Relaxed structures: SnMoSe4

A uniaxial stress strained a sheet of SnMoSe4 in its plane, at right angles to a shortest lattice vector. Positive strain is tensile. The atoms and the rest of the lattice relaxed, so that the only stress is the imposed one.

A sheet of SnMoSe4, relaxed in r2SCAN (VASP):
6
Lattice="6.5701 0 0 0 3.466 0 0 0 16.3119" pbc="T T F"
Se 1.956 0 6.495
Se 5.653 1.733 6.529
Mo 0.043 0 8.156
Sn 3.354 1.733 8.156
Se 1.956 0 9.817
Se 5.653 1.733 9.783

A sheet of SnMoSe4, relaxed in LDA (SIESTA):
6
Lattice="6.5954 0 0 0 3.3561 0 0 0 16.3119" pbc="T T F"
Se 1.929 0 6.48
Se 5.673 1.678 6.51
Mo 0.05 0 8.156
Sn 3.433 1.678 8.156
Se 1.929 0 9.832
Se 5.673 1.678 9.802

A sheet of SnMoSe4, +0.8% uniaxial strain in its plane, at right angles to a shortest lattice vector, relaxed in PBE (Quantum ESPRESSO):
6
Lattice="6.742 0 0 0 3.4315 0 0 0 16.3119" pbc="T T F"
Se 1.954 0 6.477
Se 5.824 1.716 6.521
Mo 0.064 0 8.156
Sn 3.482 1.716 8.156
Se 1.954 0 9.835
Se 5.824 1.716 9.791

A sheet of SnMoSe4, +0.8% uniaxial strain in its plane, at right angles to a shortest lattice vector, relaxed in LDA (SIESTA):
6
Lattice="6.6484 0 0 0 3.3459 0 0 0 16.3119" pbc="T T F"
Se 1.936 0 6.48
Se 5.722 1.673 6.513
Mo 0.056 0 8.156
Sn 3.466 1.673 8.156
Se 1.936 0 9.831
Se 5.722 1.673 9.799

A sheet of SnMoSe4, +1.6% uniaxial strain in its plane, at right angles to a shortest lattice vector, relaxed in PBE (Quantum ESPRESSO):
6
Lattice="6.7955 0 0 0 3.4214 0 0 0 16.3119" pbc="T T F"
Se 1.961 0 6.477
Se 5.874 1.711 6.523
Mo 0.07 0 8.156
Sn 3.514 1.711 8.156
Se 1.961 0 9.835
Se 5.874 1.711 9.788

A sheet of SnMoSe4, +1.6% uniaxial strain in its plane, at right angles to a shortest lattice vector, relaxed in LDA (SIESTA):
6
Lattice="6.7012 0 0 0 3.3371 0 0 0 16.3119" pbc="T T F"
Se 1.943 0 6.481
Se 5.77 1.669 6.516
Mo 0.063 0 8.156
Sn 3.497 1.669 8.156
Se 1.943 0 9.831
Se 5.77 1.669 9.796

A sheet of SnMoSe4, +2.4% uniaxial strain in its plane, at right angles to a shortest lattice vector, relaxed in PBE (Quantum ESPRESSO):
6
Lattice="6.849 0 0 0 3.4122 0 0 0 16.3119" pbc="T T F"
Se 1.968 0 6.476
Se 5.924 1.706 6.526
Mo 0.077 0 8.156
Sn 3.544 1.706 8.156
Se 1.968 0 9.836
Se 5.924 1.706 9.786

A sheet of SnMoSe4, +2.4% uniaxial strain in its plane, at right angles to a shortest lattice vector, relaxed in r2SCAN (VASP):
6
Lattice="6.7282 0 0 0 3.4406 0 0 0 16.3119" pbc="T T F"
Se 1.979 0 6.497
Se 5.8 1.72 6.537
Mo 0.064 0 8.156
Sn 3.442 1.72 8.156
Se 1.979 0 9.815
Se 5.8 1.72 9.775

A sheet of SnMoSe4, +2.4% uniaxial strain in its plane, at right angles to a shortest lattice vector, relaxed in LDA (SIESTA):
6
Lattice="6.754 0 0 0 3.3319 0 0 0 16.3119" pbc="T T F"
Se 1.951 0 6.482
Se 5.819 1.666 6.519
Mo 0.07 0 8.156
Sn 3.526 1.666 8.156
Se 1.951 0 9.83
Se 5.819 1.666 9.793

A sheet of SnMoSe4, +2.4% uniaxial strain in its plane, at right angles to a shortest lattice vector, other dimensions held, relaxed in PBE (Quantum ESPRESSO):
6
Lattice="6.849 0 0 0 3.4424 0 0 0 16.3119" pbc="T T F"
Se 1.967 0 6.479
Se 5.93 1.721 6.53
Mo 0.077 0 8.156
Sn 3.534 1.721 8.156
Se 1.967 0 9.833
Se 5.93 1.721 9.782

A sheet of SnMoSe4, +2.4% uniaxial strain in its plane, at right angles to a shortest lattice vector, other dimensions held, relaxed in LDA (SIESTA):
6
Lattice="6.754 0 0 0 3.3559 0 0 0 16.3119" pbc="T T F"
Se 1.95 0 6.485
Se 5.823 1.678 6.523
Mo 0.069 0 8.156
Sn 3.521 1.678 8.156
Se 1.95 0 9.827
Se 5.823 1.678 9.789
